Computed properties of ZrRhNiCu (Pmmm)

This crystal was modelled from HfRhNiCu (Pmmm) by replacing Hf by Zr.

We optimised the atoms and lattice with plane-wave r2SCAN in our DFT code, keeping the symmetry. We then ran RPA@r2SCAN (VASP) on the result. For comparison we relaxed it with the hybrid HSE06 (our DFT code) and PBEsol (our DFT code).

Computing times, on virtual CPUs of a shared AMD EPYC server
Method | k-points | One run
r2SCAN (our DFT code) | 10×10×10 | 62 s on 1 CPU
r2SCAN (VASP) | 10×10×10 | not given
PBEsol (our DFT code) | 10×10×10 | 40 s on 1 CPU
r2SCAN (our DFT code, second run) | 10×10×10 | 47 s on 1 CPU
OFR2 (VASP) | 10×10×10 | not given
HSE06 (our DFT code) | 8×8×8 | 44 s on 4 CPUs
HSEsol (our DFT code) | 8×8×8 | 44 s on 4 CPUs
RPA@r2SCAN (VASP) | n/a | not given
One run is the wall time to compute the 4-atom cell from scratch, at fixed geometry with those k-points, plus any analysis of its bands, orbitals and charges, which differs between methods. The RPA's time for a cell covers about twenty starts of its program, on the primitive cell and several k-meshes, which count as one run.

The properties listed below are for a state with no moment on Ni. The RPA's numerical error is about 5 meV per atom in a crystal with a clear gap and 15 in one without, or at times three times that, so it doesn't resolve smaller differences. Its formation energies count from magnetic elements whose own energies can be 0.1 to 0.2 eV per atom off. The Fermi velocity is from interpolated bands, which at times puts it 10 to 20% too low. HSE06 tends to make a metal's bands too wide and its moments too large, so a GGA is often nearer to measurement. The density of states is a broadened average over interpolated bands, and can be 20% or more from the value at the Fermi level itself.

Property | r2SCAN | HSE06 | PBEsol | RPA@r2SCAN
Formation energy (eV/atom) | −0.506 | −0.572 | −0.504 | −0.495
Volume per atom (Å³) | 14.02 | 13.99 | 13.76 | n/a
Bulk modulus (GPa) | n/a | 181 | 192 | n/a
Density of states at E_F (states/eV per atom) | 0.31 | 0.21 | 0.31 | n/a
Shear modulus (GPa) | n/a | 84 | 84 | n/a
Debye temperature from elasticity (K) | n/a | 413 | 412 | n/a
Highest phonon at Γ (cm⁻¹) | 239 | 237 | 243 | n/a
Mean Fermi velocity (10⁵ m/s) | 3.0 | 3.9 | 2.9 | n/a

It has no band gap in r2SCAN. It has none in HSE06 or HSEsol either.

At 0 K, r2SCAN finds no imaginary vibration at the zone centre.

The crystal is orthorhombic, Pmmm (No. 47), with a = 3.610 Å, b = 3.897 Å, c = 3.986 Å. Its sites are Ni 1d (1/2, 0, 1/2); Cu 1g (0, 1/2, 1/2); Rh 1f (1/2, 1/2, 0); Zr 1a (0, 0, 0).